Relaxed structures: HfTi4NbN6

One point defect at a time was put into HfTi4NbN6: N vacancy (next to 1 Hf and 5 Ti); N vacancy (next to 1 Nb and 5 Ti); B interstitial. The perfect cell has 24 atoms. Its lattice was held, and the atoms relaxed.

A neutral N vacancy (next to 1 Hf and 5 Ti) in HfTi4NbN6 (Pm), 24-atom cell, relaxed in r2SCAN:
23
Lattice="0 6.1087 0 -5.2989 3.0544 0.0075 -0.0105 -3.0544 7.4796" pbc="T T T"
Ti -5.275 6.109 0.019
Ti -0.056 0 0.082
Ti -2.65 4.636 0.057
Ti -2.65 7.581 0.057
N -1.85 3.054 1.149
N -4.367 4.561 1.205
N -1.788 6.109 1.216
N -4.367 7.656 1.205
Nb -0.85 1.612 2.438
Nb -0.85 4.496 2.438
Ti -3.551 3.054 2.501
Ti -3.613 6.109 2.459
N -2.706 1.528 3.708
N -2.706 4.58 3.708
N -5.272 3.054 3.755
N -5.211 6.109 3.827
Hf -1.762 0 4.98
Ti -4.433 1.582 4.992
Hf -1.766 3.054 5.01
Ti -4.433 4.527 4.992
N -0.852 -1.532 6.284
N -0.852 1.532 6.284
N -3.563 3.054 6.261

A neutral N vacancy (next to 1 Hf and 5 Ti) in HfTi4NbN6 (Pm), 24-atom cell, relaxed in PBEsol:
23
Lattice="0 6.0677 0 -5.2602 3.0339 0.0048 -0.0067 -3.0339 7.4313" pbc="T T T"
Ti -5.232 6.068 0.009
Ti -0.059 0 0.082
Ti -2.624 4.61 0.06
Ti -2.624 7.526 0.06
N -1.821 3.034 1.158
N -4.338 4.534 1.198
N -1.776 6.068 1.207
N -4.338 7.601 1.198
Nb -0.849 1.575 2.431
Nb -0.849 4.493 2.431
Ti -3.566 6.068 2.441
Ti -3.521 3.034 2.473
N -2.691 1.516 3.68
N -5.229 3.034 3.732
N -2.691 4.552 3.68
N -5.173 6.068 3.776
Ti -4.405 1.58 4.943
Ti -4.405 4.488 4.943
Hf -1.747 0 4.951
Hf -1.754 3.034 4.979
N -0.839 -1.522 6.25
N -0.839 1.522 6.25
N -3.537 3.034 6.222

A neutral N vacancy (next to 1 Nb and 5 Ti) in HfTi4NbN6 (Pm), 24-atom cell, relaxed in r2SCAN:
23
Lattice="0 6.1087 0 -5.2989 3.0544 0.0075 -0.0105 -3.0544 7.4796" pbc="T T T"
Ti -2.705 7.636 0.08
N -1.818 3.07 1.201
N -1.818 6.093 1.201
N -4.37 7.636 1.216
Nb -0.862 1.527 2.441
Nb -0.818 4.582 2.42
Ti -3.55 3.002 2.514
Ti -3.55 6.161 2.514
N -2.71 1.527 3.706
N -2.705 4.582 3.691
N -5.242 3.056 3.775
N -5.242 6.107 3.775
Hf -1.78 -0.01 4.992
Ti -4.435 1.527 4.997
Hf -1.78 3.065 4.992
Ti -4.424 4.582 5.038
N -0.868 -1.527 6.286
N -3.567 0.01 6.268
N -0.878 1.527 6.297
N -3.567 3.045 6.268
Ti -0.019 0.043 7.478
Ti -2.618 1.527 7.479
Ti -0.019 3.011 7.478

A neutral N vacancy (next to 1 Nb and 5 Ti) in HfTi4NbN6 (Pm), 24-atom cell, relaxed in PBEsol:
23
Lattice="0 6.0677 0 -5.2602 3.0339 0.0048 -0.0067 -3.0339 7.4313" pbc="T T T"
Ti -2.68 7.585 0.07
N -1.798 3.046 1.191
N -1.798 6.056 1.191
N -4.345 7.585 1.212
Nb -0.886 1.517 2.448
Nb -0.827 4.551 2.411
Ti -3.509 2.976 2.495
Ti -3.509 6.126 2.495
N -2.695 1.517 3.676
N -5.197 3.04 3.734
N -2.693 4.551 3.658
N -5.197 6.061 3.734
Hf -1.763 -0.011 4.961
Ti -4.397 1.517 4.959
Hf -1.763 3.044 4.961
Ti -4.386 4.551 5.001
N -3.544 0.012 6.234
N -3.544 3.022 6.234
N -0.849 -1.517 6.258
N -0.861 1.517 6.262
Ti -0.018 0.052 7.423
Ti -2.589 1.517 7.421
Ti -0.018 2.982 7.423

A neutral B interstitial in HfTi4NbN6 (Pm), 24-atom cell, relaxed in r2SCAN:
25
Lattice="0 6.1087 0 -5.2989 3.0544 0.0075 -0.0105 -3.0544 7.4796" pbc="T T T"
Ti -2.679 1.543 0.035
Ti -2.679 4.566 0.035
N -4.407 4.649 1.168
N -1.798 6.109 1.154
N -4.407 7.568 1.168
N -1.941 3.054 1.459
Ti -3.991 3.054 2.301
Nb -0.79 1.396 2.478
Nb -0.79 4.712 2.478
Ti -3.519 6.109 2.497
B -2.18 3.054 2.969
N -2.674 1.729 3.617
N -2.674 4.38 3.617
N -5.135 6.109 3.79
N -5.198 3.054 3.894
Hf -1.751 0 4.983
Ti -4.34 1.508 5.039
Ti -4.34 4.6 5.039
Hf -1.635 3.054 5.157
N -0.832 -1.475 6.311
N -3.511 0 6.28
N -0.832 1.475 6.311
N -3.515 3.054 6.285
Ti -5.255 0 7.445
Ti -5.21 3.054 7.444

A neutral B interstitial in HfTi4NbN6 (Pm), 24-atom cell, relaxed in PBEsol:
25
Lattice="0 6.0677 0 -5.2602 3.0339 0.0048 -0.0067 -3.0339 7.4313" pbc="T T T"
Ti -2.648 1.531 0.032
Ti -2.648 4.537 0.032
N -4.367 4.615 1.153
N -1.775 6.068 1.163
N -4.367 7.52 1.153
N -1.92 3.034 1.444
Ti -3.941 3.034 2.274
Nb -0.77 1.407 2.46
Nb -0.77 4.661 2.46
Ti -3.504 6.068 2.459
B -2.154 3.034 2.964
N -2.656 1.709 3.591
N -2.656 4.359 3.591
N -5.161 3.034 3.845
N -5.097 6.068 3.761
Hf -1.743 0 4.95
Ti -4.324 1.503 5.003
Ti -4.324 4.564 5.003
Hf -1.625 3.034 5.129
N -3.492 0 6.234
N -3.498 3.034 6.247
N -0.82 -1.465 6.279
N -0.82 1.465 6.279
Ti -5.215 0 7.401
Ti -5.188 3.034 7.407
